Relaxed structures: RbKO

In RbKO, every K atom was replaced by Na, Ag or Tl. Each began in the structure of RbKO, and the atoms and the lattice relaxed within its symmetry.

RbKO (P4/nmm), unstable to distortion according to a learned potential, relaxed in PBEsol (VASP):
{"group": "P4/nmm", "origin": 2, "cell": {"a": 4.612, "c": 6.643}, "sites": [["K", "2c", 0.25, 0.25, 0.6035], ["O", "2c", 0.25, 0.25, 0.2363], ["Rb", "2a", 0.25, 0.75, 0]]}

RbKO (P4/nmm), unstable to distortion according to a learned potential, relaxed in revPBE+D3(BJ) (CP2K):
{"group": "P4/nmm", "origin": 2, "cell": {"a": 4.689, "c": 6.756}, "sites": [["K", "2c", 0.25, 0.25, 0.6027], ["O", "2c", 0.25, 0.25, 0.2383], ["Rb", "2a", 0.25, 0.75, 0]]}

RbNaO (P4/nmm), unstable to distortion according to a learned potential, relaxed in PBEsol (VASP):
{"group": "P4/nmm", "origin": 2, "cell": {"a": 4.576, "c": 6.426}, "sites": [["Na", "2c", 0.25, 0.25, 0.5711], ["O", "2c", 0.25, 0.25, 0.2391], ["Rb", "2a", 0.25, 0.75, 0]]}

RbNaO (P4/nmm), unstable to distortion according to a learned potential, relaxed in revPBE+D3(BJ) (CP2K):
{"group": "P4/nmm", "origin": 2, "cell": {"a": 4.592, "c": 6.438}, "sites": [["Na", "2c", 0.25, 0.25, 0.5859], ["O", "2c", 0.25, 0.25, 0.247], ["Rb", "2a", 0.25, 0.75, 0]]}

RbAgO (P4/nmm), unstable to distortion according to a learned potential, relaxed in revPBE+D3(BJ) (CP2K):
{"group": "P4/nmm", "origin": 2, "cell": {"a": 4.828, "c": 6.677}, "sites": [["Ag", "2c", 0.25, 0.25, 0.5008], ["O", "2c", 0.25, 0.25, 0.1971], ["Rb", "2a", 0.25, 0.75, 0]]}

RbTlO (P4/nmm), relaxed in revPBE+D3(BJ) (CP2K) (doubtful: it relaxed to a cell whose proportions differ from the given one's by over 8%):
{"group": "P4/nmm", "origin": 2, "cell": {"a": 5.283, "c": 6.905}, "sites": [["O", "2c", 0.25, 0.25, 0.1732], ["Rb", "2a", 0.25, 0.75, 0], ["Tl", "2c", 0.25, 0.25, 0.4813]]}

RbAgO (P4/nmm), held on the lattice of RbKO, relaxed in PBEsol (VASP):
{"group": "P4/nmm", "origin": 2, "cell": {"a": 4.612, "c": 6.644}, "sites": [["Ag", "2c", 0.25, 0.25, 0.497], ["O", "2c", 0.25, 0.25, 0.1996], ["Rb", "2a", 0.25, 0.75, 0]]}

RbAgO (P4/nmm), held on the lattice of RbKO, relaxed in revPBE+D3(BJ) (CP2K):
{"group": "P4/nmm", "origin": 2, "cell": {"a": 4.689, "c": 6.757}, "sites": [["Ag", "2c", 0.25, 0.25, 0.5063], ["O", "2c", 0.25, 0.25, 0.2056], ["Rb", "2a", 0.25, 0.75, 0]]}
